Fe2Ni9Cu (P4/mmm)

The starting structure is a calculated one from the Alexandria database (agm005860185).

PBEsol: plane-wave DFT (Quantum ESPRESSO), gave the structure
PET-OMat-S: machine-learned potential, relaxed for itself
r2SCAN: meta-GGA DFT (VASP), relaxed for itself
mTASK: meta-GGA DFT (VASP), at the PBEsol geometry

Computing times, on virtual CPUs of a shared Intel Xeon server
Method | k-points | One run
PBEsol (Quantum ESPRESSO) | 8×8×3 | 4.3 min on 16 CPUs
r2SCAN (VASP) | 8×8×3 | not given
mTASK (VASP) | 8×8×3 | not given
PET-OMat-S | n/a | under 1 s on 1 CPU
PBEsol+DMFT (w2dynamics) | 10×10×4 | not given
One run is the wall time to compute the 12-atom cell from scratch, at fixed geometry with those k-points, plus any analysis of its bands, orbitals and charges, which differs between methods. DMFT's k-points and times are for primitive cells, which can have fewer atoms, and one run covers its bands and all the iterations of its loop.

mTASK is a more strongly nonlocal form of the meta-GGA TASK, made for the gaps of low-dimensional materials. The density of states is a broadened average over interpolated bands, and can be 20% or more from the value at the Fermi level itself. The spins were started parallel, and another order may lie lower.

data_Fe2Ni9Cu
_symmetry_space_group_name_H-M 'P4/mmm'
_symmetry_Int_Tables_number 123
_cell_length_a 3.484
_cell_length_b 3.484
_cell_length_c 10.459
_cell_angle_alpha 90
_cell_angle_beta 90
_cell_angle_gamma 90
loop_
_atom_site_label
_atom_site_fract_x
_atom_site_fract_y
_atom_site_fract_z
Fe1 0 0 0.3311
Ni1 0.5 0.5 0
Ni2 0 0.5 0.5
Ni3 0.5 0.5 0.3344
Ni4 0 0.5 0.1689
Cu1 0 0 0

Formation energy (eV/atom): PBEsol gives −0.056, PET-OMat-S gives −0.054, r2SCAN gives −0.072
Spin moment per atom (μB): PBEsol gives 0.92, r2SCAN gives 0.99, mTASK gives 1.07
Volume per atom (Å³): PBEsol gives 10.58, PET-OMat-S gives 10.98, r2SCAN gives 10.79
Bulk modulus (GPa): PET-OMat-S gives 180
Density of states within 0.4 eV of E_F (states/eV per atom): PBEsol gives 0.91, r2SCAN gives 0.73, mTASK gives 0.64

It has no band gap in PBEsol, and the states at the Fermi level are mainly Ni d. Dynamical mean-field theory (PBEsol+DMFT in w2dynamics; U = 6.6 eV and J = 0.82 eV on Fe d; U = 8.5 eV and J = 0.93 eV on Ni d) describes the paramagnet at 600 K. Such results depend on U and J. The paramagnet is a bad metal, in which d electrons of Fe scatter too strongly to form quasiparticles, so it has no mass enhancement. It has unscreened d moments of up to 2.4 μB.

At 0 K, PET-OMat-S finds no imaginary vibration in a supercell of 48 atoms.